Relaxed structures: MgCd2Mn3Te6

Hydrostatic pressure was applied to MgCd2Mn3Te6. The atoms and the lattice relaxed at each pressure.

MgCd2Mn3Te6 (P4/mmm), at 1 GPa, spin-polarized, relaxed in PBEsol (GPAW):
{"group": "P4/mmm", "cell": {"a": 4.081, "c": 17.5}, "sites": [["Cd", "2g", 0, 0, 0.3328], ["Mg", "1a", 0, 0, 0], ["Mn", "1d", 0.5, 0.5, 0.5], ["Mn", "2h", 0.5, 0.5, 0.165], ["Te", "1b", 0, 0, 0.5], ["Te", "1c", 0.5, 0.5, 0], ["Te", "2g", 0, 0, 0.1629], ["Te", "2h", 0.5, 0.5, 0.3298]]}

MgCd2Mn3Te6 (P4/mmm), at 2 GPa, spin-polarized, relaxed in PBEsol (GPAW):
{"group": "P4/mmm", "cell": {"a": 4.059, "c": 17.393}, "sites": [["Cd", "2g", 0, 0, 0.3327], ["Mg", "1a", 0, 0, 0], ["Mn", "1d", 0.5, 0.5, 0.5], ["Mn", "2h", 0.5, 0.5, 0.1649], ["Te", "1b", 0, 0, 0.5], ["Te", "1c", 0.5, 0.5, 0], ["Te", "2g", 0, 0, 0.1629], ["Te", "2h", 0.5, 0.5, 0.3299]]}

MgCd2Mn3Te6 (P4/mmm), at 3 GPa, spin-polarized, relaxed in PBEsol (GPAW):
{"group": "P4/mmm", "cell": {"a": 4.039, "c": 17.292}, "sites": [["Cd", "2g", 0, 0, 0.3327], ["Mg", "1a", 0, 0, 0], ["Mn", "1d", 0.5, 0.5, 0.5], ["Mn", "2h", 0.5, 0.5, 0.1648], ["Te", "1b", 0, 0, 0.5], ["Te", "1c", 0.5, 0.5, 0], ["Te", "2g", 0, 0, 0.163], ["Te", "2h", 0.5, 0.5, 0.3301]]}
